Relaxed structures: Zr3ZnIn2

In Zr3ZnIn2, every Zr atom was replaced by Ti or Nb. Each began in the structure of Zr3ZnIn2, and the atoms and the lattice relaxed within its symmetry.

Zr3ZnIn2 (P4/mmm), relaxed in PBEsol (VASP):
{"group": "P4/mmm", "cell": {"a": 3.084, "c": 12.664}, "sites": [["In", "2h", 0.5, 0.5, 0.175], ["Zn", "1d", 0.5, 0.5, 0.5], ["Zr", "1a", 0, 0, 0], ["Zr", "2g", 0, 0, 0.3524]]}

Zr3ZnIn2 (P4/mmm), relaxed in LDA (GPAW):
{"group": "P4/mmm", "cell": {"a": 3.046, "c": 12.496}, "sites": [["In", "2h", 0.5, 0.5, 0.175], ["Zn", "1d", 0.5, 0.5, 0.5], ["Zr", "1a", 0, 0, 0], ["Zr", "2g", 0, 0, 0.3527]]}

Zr3ZnIn2 (P4/mmm), relaxed in SG4 (VASP):
{"group": "P4/mmm", "cell": {"a": 3.088, "c": 12.668}, "sites": [["In", "2h", 0.5, 0.5, 0.175], ["Zn", "1d", 0.5, 0.5, 0.5], ["Zr", "1a", 0, 0, 0], ["Zr", "2g", 0, 0, 0.3523]]}

Ti3ZnIn2 (P4/mmm), relaxed in SG4 (VASP):
{"group": "P4/mmm", "cell": {"a": 2.928, "c": 12.107}, "sites": [["In", "2h", 0.5, 0.5, 0.1755], ["Ti", "1a", 0, 0, 0], ["Ti", "2g", 0, 0, 0.3534], ["Zn", "1d", 0.5, 0.5, 0.5]]}

Ti3ZnIn2 (P4/mmm), relaxed in LDA (SIESTA):
{"group": "P4/mmm", "cell": {"a": 2.876, "c": 12.118}, "sites": [["In", "2h", 0.5, 0.5, 0.1761], ["Ti", "1a", 0, 0, 0], ["Ti", "2g", 0, 0, 0.3543], ["Zn", "1d", 0.5, 0.5, 0.5]]}

Nb3ZnIn2 (P4/mmm), relaxed in LDA (GPAW):
{"group": "P4/mmm", "cell": {"a": 2.877, "c": 12.469}, "sites": [["In", "2h", 0.5, 0.5, 0.1764], ["Nb", "1a", 0, 0, 0], ["Nb", "2g", 0, 0, 0.353], ["Zn", "1d", 0.5, 0.5, 0.5]]}

Nb3ZnIn2 (P4/mmm), relaxed in SG4 (VASP):
{"group": "P4/mmm", "cell": {"a": 2.905, "c": 12.639}, "sites": [["In", "2h", 0.5, 0.5, 0.1761], ["Nb", "1a", 0, 0, 0], ["Nb", "2g", 0, 0, 0.3525], ["Zn", "1d", 0.5, 0.5, 0.5]]}

Nb3ZnIn2 (P4/mmm), held on the lattice of Zr3ZnIn2, relaxed in PBEsol (VASP):
{"group": "P4/mmm", "cell": {"a": 3.084, "c": 12.665}, "sites": [["In", "2h", 0.5, 0.5, 0.1772], ["Nb", "1a", 0, 0, 0], ["Nb", "2g", 0, 0, 0.3551], ["Zn", "1d", 0.5, 0.5, 0.5]]}

Nb3ZnIn2 (P4/mmm), held on the lattice of Zr3ZnIn2, relaxed in SG4 (VASP):
{"group": "P4/mmm", "cell": {"a": 3.088, "c": 12.67}, "sites": [["In", "2h", 0.5, 0.5, 0.1772], ["Nb", "1a", 0, 0, 0], ["Nb", "2g", 0, 0, 0.355], ["Zn", "1d", 0.5, 0.5, 0.5]]}

Nb3ZnIn2 (P4/mmm), held on the lattice of Zr3ZnIn2, relaxed in LDA (SIESTA):
{"group": "P4/mmm", "cell": {"a": 3.044, "c": 12.629}, "sites": [["In", "2h", 0.5, 0.5, 0.1776], ["Nb", "1a", 0, 0, 0], ["Nb", "2g", 0, 0, 0.3559], ["Zn", "1d", 0.5, 0.5, 0.5]]}
